Relaxed structures: BaSrTi2O6

In BaSrTi2O6, a fraction x of the Sr atoms was replaced by Ca. Every composition used one cell of 20 atoms with 2 of these sites, and the atoms and the lattice relaxed.

BaSrTi2O6 (P4mm), relaxed in r2SCAN+rVV10 (VASP):
{"group": "P4mm", "cell": {"a": 3.943, "c": 7.922}, "sites": [["Ba", "1a", 0, 0, 0.2884], ["O", "1b", 0.5, 0.5, 0.2804], ["O", "1b", 0.5, 0.5, 0.7833], ["O", "2c", 0, 0.5, 0.0253], ["O", "2c", 0, 0.5, 0.5413], ["Sr", "1a", 0, 0, 0.7896], ["Ti", "1b", 0.5, 0.5, 0.0376], ["Ti", "1b", 0.5, 0.5, 0.5476]]}

Ba2SrCaTi4O12 (I4mm), relaxed in PBEsol (VASP):
{"group": "I4mm", "cell": {"a": 5.535, "c": 15.845}, "sites": [["Ba", "2a", 0, 0, 0.1464], ["Ba", "2a", 0, 0, 0.6455], ["Ca", "2a", 0, 0, 0.4036], ["O", "4b", 0, 0.5, 0.1382], ["O", "4b", 0, 0.5, 0.3913], ["O", "8c", 0.2476, 0.2476, 0.51], ["O", "8c", 0.2499, 0.2499, 0.2698], ["Sr", "2a", 0, 0, 0.8951], ["Ti", "4b", 0, 0.5, 0.0195], ["Ti", "4b", 0, 0.5, 0.2761]]}

Ba2SrCaTi4O12 (I4mm), relaxed in r2SCAN+rVV10 (VASP):
{"group": "I4mm", "cell": {"a": 5.558, "c": 15.792}, "sites": [["Ba", "2a", 0, 0, 0.1449], ["Ba", "2a", 0, 0, 0.6442], ["Ca", "2a", 0, 0, 0.3982], ["O", "4b", 0, 0.5, 0.1398], ["O", "4b", 0, 0.5, 0.3919], ["O", "8c", 0.248, 0.248, 0.5108], ["O", "8c", 0.2492, 0.2492, 0.2715], ["Sr", "2a", 0, 0, 0.8944], ["Ti", "4b", 0, 0.5, 0.0181], ["Ti", "4b", 0, 0.5, 0.2747]]}

BaCaTi2O6 (P4mm), relaxed in r2SCAN (VASP):
{"group": "P4mm", "cell": {"a": 3.924, "c": 7.915}, "sites": [["Ba", "1b", 0.5, 0.5, 0.291], ["Ca", "1b", 0.5, 0.5, 0.7972], ["O", "1a", 0, 0, 0.2768], ["O", "1a", 0, 0, 0.7837], ["O", "2c", 0, 0.5, 0.0171], ["O", "2c", 0, 0.5, 0.5443], ["Ti", "1a", 0, 0, 0.0355], ["Ti", "1a", 0, 0, 0.553]]}

BaCaTi2O6 (P4mm), relaxed in r2SCAN+rVV10 (VASP):
{"group": "P4mm", "cell": {"a": 3.919, "c": 7.857}, "sites": [["Ba", "1b", 0.5, 0.5, 0.2891], ["Ca", "1b", 0.5, 0.5, 0.7925], ["O", "1a", 0, 0, 0.2801], ["O", "1a", 0, 0, 0.7845], ["O", "2c", 0, 0.5, 0.0189], ["O", "2c", 0, 0.5, 0.546], ["Ti", "1a", 0, 0, 0.0338], ["Ti", "1a", 0, 0, 0.5501]]}
